Relaxed structures: RbCO2

Films of RbCO2 with (010) faces were cut to different thicknesses. Each has the bulk's composition, and bare surfaces. The in-plane lattice was held at the bulk's, and all atoms relaxed.

RbCO2 (Pbam), relaxed in r2SCAN:
{"group": "Pbam", "cell": {"a": 6.305, "b": 11.306, "c": 3.602}, "sites": [["C", "4h", 0.0682, 0.4411, 0.5], ["O", "4h", 0.0325, 0.6549, 0.5], ["O", "4h", 0.2337, 0.9525, 0.5], ["Rb", "4g", 0.0956, 0.1513, 0]]}

RbCO2 (Pbam), relaxed in PBEsol:
{"group": "Pbam", "cell": {"a": 6.279, "b": 11.28, "c": 3.592}, "sites": [["C", "4h", 0.069, 0.4412, 0.5], ["O", "4h", 0.0316, 0.6557, 0.5], ["O", "4h", 0.2316, 0.9533, 0.5], ["Rb", "4g", 0.0974, 0.1509, 0]]}

RbCO2 (Pbam), relaxed in r2SCAN+D3(BJ):
{"group": "Pbam", "cell": {"a": 6.283, "b": 11.248, "c": 3.566}, "sites": [["C", "4h", 0.0681, 0.4408, 0.5], ["O", "4h", 0.0334, 0.6555, 0.5], ["O", "4h", 0.2332, 0.9519, 0.5], ["Rb", "4g", 0.0948, 0.1515, 0]]}

The (010) surface of RbCO2 (Pbam), 5.6 Å film, relaxed in r2SCAN:
8
Lattice="3.6018 0 0 0 6.3058 0 0 0 17.5875" pbc="T T F"
O 1.801 1.654 6.681
C 1.801 0.46 6.932
Rb 0 3.803 7.337
O 1.801 6.085 7.971
O 1.801 2.932 9.617
Rb 0 0.65 10.251
C 1.801 3.613 10.656
O 1.801 4.806 10.906

The (010) surface of RbCO2 (Pbam), 5.6 Å film, relaxed in PBEsol:
8
Lattice="3.5918 0 0 0 6.2792 0 0 0 17.5875" pbc="T T F"
O 1.796 1.655 6.659
C 1.796 0.461 6.922
Rb 0 3.78 7.337
O 1.796 6.055 7.962
O 1.796 2.916 9.625
Rb 0 0.641 10.25
C 1.796 3.6 10.665
O 1.796 4.795 10.928

The (010) surface of RbCO2 (Pbam), 5.6 Å film, relaxed in r2SCAN+D3(BJ):
8
Lattice="3.5656 0 0 0 6.2817 0 0 0 17.5875" pbc="T T F"
O 1.783 1.648 6.685
C 1.783 0.456 6.936
Rb 0 3.793 7.335
O 1.783 6.059 7.977
O 1.783 2.918 9.61
Rb 0 0.653 10.252
C 1.783 3.596 10.651
O 1.783 4.789 10.902

The (010) surface of RbCO2 (Pbam), 11.3 Å film, relaxed in r2SCAN:
16
Lattice="3.6018 0 0 0 6.3058 0 0 0 23.2275" pbc="T T F"
O 1.801 1.602 6.818
C 1.801 0.381 6.861
Rb 0 3.673 7.532
O 1.801 5.867 7.794
Rb 0 0.613 9.94
O 1.801 2.975 9.856
C 1.801 3.593 10.951
O 1.801 4.839 11.102
O 1.801 1.466 12.126
C 1.801 2.713 12.276
Rb 0 5.693 13.287
O 1.801 3.331 13.372
O 1.801 0.439 15.434
Rb 0 2.633 15.695
O 1.801 4.703 16.409
C 1.801 5.924 16.367

The (010) surface of RbCO2 (Pbam), 11.3 Å film, relaxed in PBEsol:
16
Lattice="3.5918 0 0 0 6.2792 0 0 0 23.2275" pbc="T T F"
C 1.796 0.418 6.849
O 1.796 1.641 6.782
Rb 0 3.688 7.531
O 1.796 5.88 7.789
O 1.796 2.962 9.852
Rb 0 0.62 9.953
C 1.796 3.58 10.953
O 1.796 4.831 11.106
O 1.796 1.448 12.121
C 1.796 2.699 12.275
Rb 0 5.659 13.275
O 1.796 3.318 13.376
O 1.796 0.399 15.438
Rb 0 2.591 15.696
O 1.796 4.638 16.445
C 1.796 5.861 16.379

The (010) surface of RbCO2 (Pbam), 11.3 Å film, relaxed in r2SCAN+D3(BJ):
16
Lattice="3.5656 0 0 0 6.2817 0 0 0 23.2275" pbc="T T F"
O 1.783 1.587 6.806
C 1.783 0.368 6.867
Rb 0 3.652 7.543
O 1.783 5.844 7.813
Rb 0 0.603 9.946
O 1.783 2.959 9.857
C 1.783 3.579 10.951
O 1.783 4.825 11.099
O 1.783 1.457 12.129
C 1.783 2.703 12.277
Rb 0 5.678 13.281
O 1.783 3.323 13.371
O 1.783 0.438 15.415
Rb 0 2.63 15.685
O 1.783 4.694 16.421
C 1.783 5.914 16.36

The (010) surface of RbCO2 (Pbam), 16.9 Å film, relaxed in r2SCAN:
24
Lattice="3.6018 0 0 0 6.3058 0 0 0 28.8675" pbc="T T F"
O 1.801 1.638 6.803
C 1.801 0.417 6.855
Rb 0 3.71 7.519
O 1.801 5.908 7.792
O 1.801 3.007 9.844
Rb 0 0.641 9.946
C 1.801 3.632 10.936
O 1.801 4.878 11.084
O 1.801 1.513 12.134
C 1.801 2.762 12.265
Rb 0 5.73 13.329
O 1.801 3.391 13.354
O 1.801 0.238 15.514
Rb 0 2.577 15.539
C 1.801 5.914 16.603
O 1.801 4.665 16.733
O 1.801 1.725 17.783
C 1.801 0.479 17.931
Rb 0 3.794 18.922
O 1.801 6.16 19.023
O 1.801 2.755 21.075
Rb 0 0.557 21.349
C 1.801 3.57 22.013
O 1.801 4.79 22.064

The (010) surface of RbCO2 (Pbam), 16.9 Å film, relaxed in PBEsol:
24
Lattice="3.5918 0 0 0 6.2792 0 0 0 28.8675" pbc="T T F"
C 1.796 0.44 6.849
O 1.796 1.663 6.777
Rb 0 3.711 7.524
O 1.796 5.906 7.794
O 1.796 2.986 9.847
Rb 0 0.636 9.963
C 1.796 3.608 10.945
O 1.796 4.858 11.098
O 1.796 1.482 12.132
C 1.796 2.734 12.269
Rb 0 5.683 13.327
O 1.796 3.362 13.365
O 1.796 0.222 15.503
Rb 0 2.544 15.54
C 1.796 5.874 16.599
O 1.796 4.621 16.735
O 1.796 1.719 17.769
C 1.796 0.469 17.923
Rb 0 3.775 18.904
O 1.796 6.125 19.021
O 1.796 2.766 21.074
Rb 0 0.571 21.343
C 1.796 3.58 22.018
O 1.796 4.803 22.09

The (010) surface of RbCO2 (Pbam), 16.9 Å film, relaxed in r2SCAN+D3(BJ):
24
Lattice="3.5656 0 0 0 6.2817 0 0 0 28.8675" pbc="T T F"
O 1.783 1.625 6.806
C 1.783 0.406 6.874
Rb 0 3.692 7.542
O 1.783 5.887 7.824
O 1.783 2.993 9.856
Rb 0 0.635 9.963
C 1.783 3.619 10.946
O 1.783 4.865 11.092
O 1.783 1.505 12.149
C 1.783 2.754 12.275
Rb 0 5.717 13.336
O 1.783 3.386 13.362
O 1.783 0.245 15.506
Rb 0 2.576 15.531
C 1.783 5.895 16.592
O 1.783 4.646 16.719
O 1.783 1.724 17.775
C 1.783 0.478 17.921
Rb 0 3.775 18.904
O 1.783 6.134 19.012
O 1.783 2.746 21.043
Rb 0 0.551 21.326
C 1.783 3.546 21.993
O 1.783 4.765 22.062

The (010) surface of RbCO2 (Pbam), 22.6 Å film, relaxed in r2SCAN:
32
Lattice="3.6018 0 0 0 6.3058 0 0 0 34.5075" pbc="T T F"
C 1.801 0.415 6.847
O 1.801 1.635 6.796
Rb 0 3.706 7.514
O 1.801 5.905 7.784
O 1.801 2.996 9.839
Rb 0 0.632 9.94
C 1.801 3.619 10.931
O 1.801 4.865 11.08
O 1.801 1.499 12.127
C 1.801 2.748 12.259
O 1.801 3.375 13.349
Rb 0 5.713 13.319
O 1.801 0.21 15.503
Rb 0 2.556 15.539
C 1.801 5.877 16.587
O 1.801 4.628 16.712
O 1.801 1.677 17.795
C 1.801 0.428 17.921
Rb 0 3.75 18.968
O 1.801 6.096 19.004
Rb 0 0.593 21.189
O 1.801 2.931 21.158
C 1.801 3.558 22.248
O 1.801 4.807 22.381
O 1.801 1.44 23.427
C 1.801 2.686 23.576
Rb 0 5.674 24.568
O 1.801 3.309 24.669
O 1.801 0.401 26.723
Rb 0 2.599 26.993
O 1.801 4.67 27.712
C 1.801 5.891 27.661

The (010) surface of RbCO2 (Pbam), 22.6 Å film, relaxed in PBEsol:
32
Lattice="3.5918 0 0 0 6.2792 0 0 0 34.5075" pbc="T T F"
C 1.796 0.438 6.848
O 1.796 1.661 6.777
Rb 0 3.709 7.524
O 1.796 5.904 7.793
O 1.796 2.979 9.846
Rb 0 0.63 9.961
C 1.796 3.601 10.945
O 1.796 4.851 11.1
O 1.796 1.473 12.13
C 1.796 2.725 12.268
Rb 0 5.672 13.321
O 1.796 3.351 13.365
O 1.796 0.201 15.498
Rb 0 2.532 15.547
C 1.796 5.847 16.59
O 1.796 4.594 16.725
O 1.796 1.685 17.782
C 1.796 0.432 17.917
Rb 0 3.747 18.96
O 1.796 6.078 19.009
O 1.796 2.928 21.142
Rb 0 0.607 21.186
C 1.796 3.554 22.239
O 1.796 4.807 22.378
O 1.796 1.428 23.408
C 1.796 2.679 23.563
Rb 0 5.649 24.547
O 1.796 3.3 24.661
O 1.796 0.375 26.715
Rb 0 2.57 26.984
O 1.796 4.618 27.731
C 1.796 5.841 27.659

The (010) surface of RbCO2 (Pbam), 22.6 Å film, relaxed in r2SCAN+D3(BJ):
32
Lattice="3.5656 0 0 0 6.2817 0 0 0 34.5075" pbc="T T F"
O 1.783 1.616 6.804
C 1.783 0.397 6.872
Rb 0 3.681 7.544
O 1.783 5.879 7.823
O 1.783 2.977 9.858
Rb 0 0.62 9.965
C 1.783 3.602 10.949
O 1.783 4.848 11.097
O 1.783 1.486 12.149
C 1.783 2.734 12.278
Rb 0 5.696 13.335
O 1.783 3.365 13.366
O 1.783 0.213 15.505
Rb 0 2.552 15.543
C 1.783 5.855 16.587
O 1.783 4.606 16.71
O 1.783 1.676 17.797
C 1.783 0.427 17.92
Rb 0 3.73 18.964
O 1.783 6.068 19.002
O 1.783 2.917 21.142
Rb 0 0.586 21.173
C 1.783 3.547 22.23
O 1.783 4.796 22.358
O 1.783 1.434 23.411
C 1.783 2.68 23.558
Rb 0 5.662 24.543
O 1.783 3.304 24.649
O 1.783 0.403 26.685
Rb 0 2.6 26.964
C 1.783 5.884 27.635
O 1.783 4.665 27.704
